Crystal record: CaCd5O6 (P-62m)

CaCd5O6 was modelled from MgZn5O6 (P31m; itself made from ZnO by substitution) by replacing Zn by Cd, then replacing Mg by Ca.

Method
We optimised the atoms and lattice with plane-wave PBEsol in Quantum ESPRESSO, keeping the symmetry. We then ran the hybrid HSE06@PBE (GPAW) on the result. For comparison we relaxed it with the machine-learned potential MACE-MPA-0.

Computing times, on virtual CPUs of a shared server
Method | k-points | One run
PBEsol (Quantum ESPRESSO) | 6×6×6 | 2.1 min on 8 CPUs
revTPSS (VASP) | 6×6×6 | not given
HSE06@PBE (GPAW) | 4×4×3 | not given
MACE-MPA-0 | n/a | under 1 s on 1 CPU
One run is the wall time to compute the 12-atom cell from scratch, at fixed geometry with those k-points, plus any analysis of its bands, orbitals and charges, which differs between methods.

The cell's proportions changed by 29% as it relaxed. The HSE06@PBE k-mesh misses a band edge, which was reached by a step of 0.41 eV along the PBEsol bands.

Properties
Band gap (eV): PBEsol gives 0.05, HSE06@PBE gives 1.40
Formation energy (eV/atom): PBEsol gives −1.359, MACE-MPA-0 gives −1.468
Volume per atom (Å³): PBEsol gives 15.28, MACE-MPA-0 gives 16.17
Bulk modulus (GPa): MACE-MPA-0 gives 97

Stability
At 0 K, MACE-MPA-0 finds no imaginary vibration in a supercell of 24 atoms.

Structure
The crystal is hexagonal (P-62m). Its primitive cell in POSCAR format:
CaCd5O6
1.0
6.6875 0 0
-3.3438 5.7916 0
0 0 4.7337
O Ca Cd
6 1 5
Direct
0.3366 0.3366 0.9402
0.3333 0.6667 0.4402
0.6634 0 0.9402
0.6667 0.3333 0.4402
0 0.6634 0.9402
0 0 0.4402
0 0 0.9402
0.3351 0.3351 0.4402
0.3333 0.6667 0.9402
0.6649 0 0.4402
0.6667 0.3333 0.9402
0 0.6649 0.4402

Ca has 5 O at 2.25 to 2.37 Å; Cd has 5 O at 2.22 to 2.37 Å.